Relaxed structures: W8Al3B

In W8Al3B, every W atom was replaced by Cr, Ni or Mo. Each began in the structure of W8Al3B, and the atoms and the lattice relaxed within its symmetry.

W8Al3B (P422), relaxed in LDA (VASP):
{"group": "P422", "cell": {"a": 5.917, "c": 4.856}, "sites": [["Al", "1a", 0, 0, 0], ["Al", "1b", 0, 0, 0.5], ["Al", "1d", 0.5, 0.5, 0.5], ["B", "1c", 0.5, 0.5, 0], ["W", "8p", 0.168, 0.3512, 0.2367]]}

W8Al3B (P422), relaxed in MS1 (VASP):
{"group": "P422", "cell": {"a": 5.948, "c": 4.878}, "sites": [["Al", "1a", 0, 0, 0], ["Al", "1b", 0, 0, 0.5], ["Al", "1d", 0.5, 0.5, 0.5], ["B", "1c", 0.5, 0.5, 0], ["W", "8p", 0.1684, 0.3513, 0.2361]]}

Cr8Al3B (P422), relaxed in PBEsol (our DFT code):
{"group": "P422", "cell": {"a": 5.492, "c": 4.678}, "sites": [["Al", "1a", 0, 0, 0], ["Al", "1b", 0, 0, 0.5], ["Al", "1d", 0.5, 0.5, 0.5], ["B", "1c", 0.5, 0.5, 0], ["Cr", "8p", 0.1537, 0.3724, 0.2271]]}

Cr8Al3B (P422), relaxed in LDA (VASP):
{"group": "P422", "cell": {"a": 5.443, "c": 4.646}, "sites": [["Al", "1a", 0, 0, 0], ["Al", "1b", 0, 0, 0.5], ["Al", "1d", 0.5, 0.5, 0.5], ["B", "1c", 0.5, 0.5, 0], ["Cr", "8p", 0.1529, 0.3737, 0.2275]]}

Cr8Al3B (P422), relaxed in MS1 (VASP):
{"group": "P422", "cell": {"a": 5.522, "c": 4.667}, "sites": [["Al", "1a", 0, 0, 0], ["Al", "1b", 0, 0, 0.5], ["Al", "1d", 0.5, 0.5, 0.5], ["B", "1c", 0.5, 0.5, 0], ["Cr", "8p", 0.1523, 0.3753, 0.2238]]}

Cr8Al3B (P422), relaxed in HSE06 (our DFT code):
{"group": "P422", "cell": {"a": 5.501, "c": 4.639}, "sites": [["Al", "1a", 0, 0, 0], ["Al", "1b", 0, 0, 0.5], ["Al", "1d", 0.5, 0.5, 0.5], ["B", "1c", 0.5, 0.5, 0], ["Cr", "8p", 0.152, 0.3748, 0.2238]]}

Ni8Al3B (P422), unstable to distortion according to a learned potential, relaxed in PBEsol (our DFT code):
{"group": "P422", "cell": {"a": 5.225, "c": 4.87}, "sites": [["Al", "1a", 0, 0, 0], ["Al", "1b", 0, 0, 0.5], ["Al", "1d", 0.5, 0.5, 0.5], ["B", "1c", 0.5, 0.5, 0], ["Ni", "8p", 0.174, 0.3573, 0.2194]]}

Ni8Al3B (P422), unstable to distortion according to a learned potential, relaxed in LDA (VASP):
{"group": "P422", "cell": {"a": 5.168, "c": 4.845}, "sites": [["Al", "1a", 0, 0, 0], ["Al", "1b", 0, 0, 0.5], ["Al", "1d", 0.5, 0.5, 0.5], ["B", "1c", 0.5, 0.5, 0], ["Ni", "8p", 0.1738, 0.3576, 0.2188]]}

Ni8Al3B (P422), unstable to distortion according to a learned potential, relaxed in MS1 (VASP):
{"group": "P422", "cell": {"a": 5.217, "c": 4.896}, "sites": [["Al", "1a", 0, 0, 0], ["Al", "1b", 0, 0, 0.5], ["Al", "1d", 0.5, 0.5, 0.5], ["B", "1c", 0.5, 0.5, 0], ["Ni", "8p", 0.174, 0.3575, 0.2189]]}

Ni8Al3B (P422), unstable to distortion according to a learned potential, relaxed in HSE06 (our DFT code):
{"group": "P422", "cell": {"a": 5.217, "c": 4.893}, "sites": [["Al", "1a", 0, 0, 0], ["Al", "1b", 0, 0, 0.5], ["Al", "1d", 0.5, 0.5, 0.5], ["B", "1c", 0.5, 0.5, 0], ["Ni", "8p", 0.1756, 0.3557, 0.2212]]}

Mo8Al3B (P422), relaxed in PBEsol (our DFT code):
{"group": "P422", "cell": {"a": 5.907, "c": 4.912}, "sites": [["Al", "1a", 0, 0, 0], ["Al", "1b", 0, 0, 0.5], ["Al", "1d", 0.5, 0.5, 0.5], ["B", "1c", 0.5, 0.5, 0], ["Mo", "8p", 0.1655, 0.3565, 0.2334]]}

Mo8Al3B (P422), relaxed in LDA (VASP):
{"group": "P422", "cell": {"a": 5.877, "c": 4.89}, "sites": [["Al", "1a", 0, 0, 0], ["Al", "1b", 0, 0, 0.5], ["Al", "1d", 0.5, 0.5, 0.5], ["B", "1c", 0.5, 0.5, 0], ["Mo", "8p", 0.1655, 0.3566, 0.2334]]}

Mo8Al3B (P422), relaxed in MS1 (VASP):
{"group": "P422", "cell": {"a": 5.94, "c": 4.925}, "sites": [["Al", "1a", 0, 0, 0], ["Al", "1b", 0, 0, 0.5], ["Al", "1d", 0.5, 0.5, 0.5], ["B", "1c", 0.5, 0.5, 0], ["Mo", "8p", 0.1663, 0.3565, 0.232]]}

Mo8Al3B (P422), relaxed in HSE06 (our DFT code):
{"group": "P422", "cell": {"a": 5.917, "c": 4.905}, "sites": [["Al", "1a", 0, 0, 0], ["Al", "1b", 0, 0, 0.5], ["Al", "1d", 0.5, 0.5, 0.5], ["B", "1c", 0.5, 0.5, 0], ["Mo", "8p", 0.166, 0.3563, 0.231]]}

Cr8Al3B (P422), held on the lattice of W8Al3B, relaxed in r2SCAN (our DFT code):
{"group": "P422", "cell": {"a": 5.964, "c": 4.892}, "sites": [["Al", "1a", 0, 0, 0], ["Al", "1b", 0, 0, 0.5], ["Al", "1d", 0.5, 0.5, 0.5], ["B", "1c", 0.5, 0.5, 0], ["Cr", "8p", 0.1734, 0.3665, 0.1703]]}

Cr8Al3B (P422), held on the lattice of W8Al3B, relaxed in PBEsol (our DFT code):
{"group": "P422", "cell": {"a": 5.944, "c": 4.875}, "sites": [["Al", "1a", 0, 0, 0], ["Al", "1b", 0, 0, 0.5], ["Al", "1d", 0.5, 0.5, 0.5], ["B", "1c", 0.5, 0.5, 0], ["Cr", "8p", 0.174, 0.3681, 0.1702]]}

Cr8Al3B (P422), held on the lattice of W8Al3B, relaxed in LDA (VASP):
{"group": "P422", "cell": {"a": 5.917, "c": 4.856}, "sites": [["Al", "1a", 0, 0, 0], ["Al", "1b", 0, 0, 0.5], ["Al", "1d", 0.5, 0.5, 0.5], ["B", "1c", 0.5, 0.5, 0], ["Cr", "8p", 0.1745, 0.3683, 0.1677]]}

Cr8Al3B (P422), held on the lattice of W8Al3B, relaxed in MS1 (VASP):
{"group": "P422", "cell": {"a": 5.948, "c": 4.878}, "sites": [["Al", "1a", 0, 0, 0], ["Al", "1b", 0, 0, 0.5], ["Al", "1d", 0.5, 0.5, 0.5], ["B", "1c", 0.5, 0.5, 0], ["Cr", "8p", 0.171, 0.3707, 0.1677]]}

Cr8Al3B (P422), held on the lattice of W8Al3B, relaxed in HSE06 (our DFT code):
{"group": "P422", "cell": {"a": 5.948, "c": 4.886}, "sites": [["Al", "1a", 0, 0, 0], ["Al", "1b", 0, 0, 0.5], ["Al", "1d", 0.5, 0.5, 0.5], ["B", "1c", 0.5, 0.5, 0], ["Cr", "8p", 0.1717, 0.3707, 0.1648]]}
